Relaxed structures: Hf3ZnN

In Hf3ZnN, one N atom in 6 was replaced by C or O. All runs used one cell of 30 atoms, in which the atoms and the lattice relaxed.

Hf3ZnN (Cmcm), relaxed in r2SCAN:
{"group": "Cmcm", "cell": {"a": 3.314, "b": 11.22, "c": 8.769}, "sites": [["Hf", "4c", 0, 0.0483, 0.25], ["Hf", "8f", 0, 0.3715, 0.0467], ["N", "4a", 0, 0, 0], ["Zn", "4c", 0, 0.2536, 0.75]]}

Hf3ZnN (Cmcm), relaxed in PBE:
{"group": "Cmcm", "cell": {"a": 3.324, "b": 11.299, "c": 8.827}, "sites": [["Hf", "4c", 0, 0.0467, 0.25], ["Hf", "8f", 0, 0.3718, 0.0466], ["N", "4a", 0, 0, 0], ["Zn", "4c", 0, 0.2544, 0.75]]}

Hf3ZnN (Cmcm), relaxed in r2SCAN+rVV10:
{"group": "Cmcm", "cell": {"a": 3.306, "b": 11.175, "c": 8.743}, "sites": [["Hf", "4c", 0, 0.0486, 0.25], ["Hf", "8f", 0, 0.3712, 0.047], ["N", "4a", 0, 0, 0], ["Zn", "4c", 0, 0.2534, 0.75]]}

C substituting for N in Hf3ZnN (Cmcm), 1 in 6, relaxed in r2SCAN:
{"group": "C2/m", "cell": {"a": 11.243, "b": 9.952, "c": 8.795, "beta": 90.01}, "sites": [["C", "2a", 0, 0, 0], ["Hf", "4i", 0.048, 0, 0.2499], ["Hf", "4i", 0.1282, 0.5, 0.9522], ["Hf", "4i", 0.1283, 0.5, 0.5469], ["Hf", "8j", 0.0485, 0.3355, 0.2501], ["Hf", "8j", 0.1285, 0.1672, 0.5453], ["Hf", "8j", 0.1292, 0.1683, 0.9521], ["N", "2c", 0, 0, 0.5], ["N", "4g", 0, 0.3331, 0], ["N", "4h", 0, 0.3328, 0.5], ["Zn", "4i", 0.2471, 0.5, 0.2513], ["Zn", "8j", 0.2464, 0.1668, 0.251]]}

C substituting for N in Hf3ZnN (Cmcm), 1 in 6, relaxed in PBE:
{"group": "C2/m", "cell": {"a": 11.323, "b": 9.979, "c": 8.851, "beta": 90.02}, "sites": [["C", "2a", 0, 0, 0], ["Hf", "4i", 0.0466, 0, 0.2497], ["Hf", "4i", 0.1278, 0.5, 0.9524], ["Hf", "4i", 0.1279, 0.5, 0.5466], ["Hf", "8j", 0.0469, 0.3349, 0.25], ["Hf", "8j", 0.1281, 0.167, 0.5453], ["Hf", "8j", 0.1288, 0.168, 0.9523], ["N", "2c", 0, 0, 0.5], ["N", "4g", 0, 0.3332, 0], ["N", "4h", 0, 0.333, 0.5], ["Zn", "4i", 0.246, 0.5, 0.2512], ["Zn", "8j", 0.2456, 0.1668, 0.251]]}

C substituting for N in Hf3ZnN (Cmcm), 1 in 6, relaxed in r2SCAN+rVV10:
{"group": "C2/m", "cell": {"a": 11.196, "b": 9.928, "c": 8.769, "beta": 90.01}, "sites": [["C", "2a", 0, 0, 0], ["Hf", "4i", 0.0483, 0, 0.25], ["Hf", "4i", 0.1285, 0.5, 0.952], ["Hf", "4i", 0.1285, 0.5, 0.5472], ["Hf", "8j", 0.0488, 0.3355, 0.2501], ["Hf", "8j", 0.1287, 0.1672, 0.5455], ["Hf", "8j", 0.1295, 0.1684, 0.9519], ["N", "2c", 0, 0, 0.5], ["N", "4g", 0, 0.3331, 0], ["N", "4h", 0, 0.3328, 0.5], ["Zn", "4i", 0.2473, 0.5, 0.2513], ["Zn", "8j", 0.2466, 0.1668, 0.251]]}

O substituting for N in Hf3ZnN (Cmcm), 1 in 6, relaxed in r2SCAN:
{"group": "C2/m", "cell": {"a": 11.187, "b": 9.964, "c": 8.764, "beta": 90.01}, "sites": [["Hf", "4i", 0.0478, 0, 0.7461], ["Hf", "4i", 0.1288, 0.5, 0.4541], ["Hf", "4i", 0.1288, 0.5, 0.0465], ["Hf", "8j", 0.0488, 0.333, 0.7497], ["Hf", "8j", 0.129, 0.1673, 0.4525], ["Hf", "8j", 0.1298, 0.1697, 0.0461], ["N", "2c", 0, 0, 0.5], ["N", "4g", 0, 0.3342, 0], ["N", "4h", 0, 0.3337, 0.5], ["O", "2a", 0, 0, 0], ["Zn", "4i", 0.2476, 0.5, 0.7512], ["Zn", "8j", 0.2463, 0.1652, 0.7501]]}

O substituting for N in Hf3ZnN (Cmcm), 1 in 6, relaxed in PBE:
{"group": "C2/m", "cell": {"a": 11.26, "b": 10.0, "c": 8.826, "beta": 90.01}, "sites": [["Hf", "4i", 0.0459, 0, 0.2542], ["Hf", "4i", 0.1285, 0.5, 0.9538], ["Hf", "4i", 0.1286, 0.5, 0.5459], ["Hf", "8j", 0.0472, 0.3334, 0.2504], ["Hf", "8j", 0.1287, 0.1675, 0.5471], ["Hf", "8j", 0.1296, 0.1701, 0.9542], ["N", "2c", 0, 0, 0.5], ["N", "4g", 0, 0.3342, 0], ["N", "4h", 0, 0.3337, 0.5], ["O", "2a", 0, 0, 0], ["Zn", "4i", 0.2472, 0.5, 0.2488], ["Zn", "8j", 0.2455, 0.1652, 0.2498]]}

O substituting for N in Hf3ZnN (Cmcm), 1 in 6, relaxed in r2SCAN+rVV10:
{"group": "C2/m", "cell": {"a": 11.142, "b": 9.939, "c": 8.737, "beta": 90.02}, "sites": [["Hf", "4i", 0.0481, 0, 0.7463], ["Hf", "4i", 0.1291, 0.5, 0.4539], ["Hf", "4i", 0.1291, 0.5, 0.0466], ["Hf", "8j", 0.0491, 0.3329, 0.7497], ["Hf", "8j", 0.1292, 0.1673, 0.4523], ["Hf", "8j", 0.1299, 0.1695, 0.0463], ["N", "2c", 0, 0, 0.5], ["N", "4g", 0, 0.3342, 0], ["N", "4h", 0, 0.3338, 0.5], ["O", "2a", 0, 0, 0], ["Zn", "4i", 0.2477, 0.5, 0.7512], ["Zn", "8j", 0.2466, 0.1653, 0.7501]]}
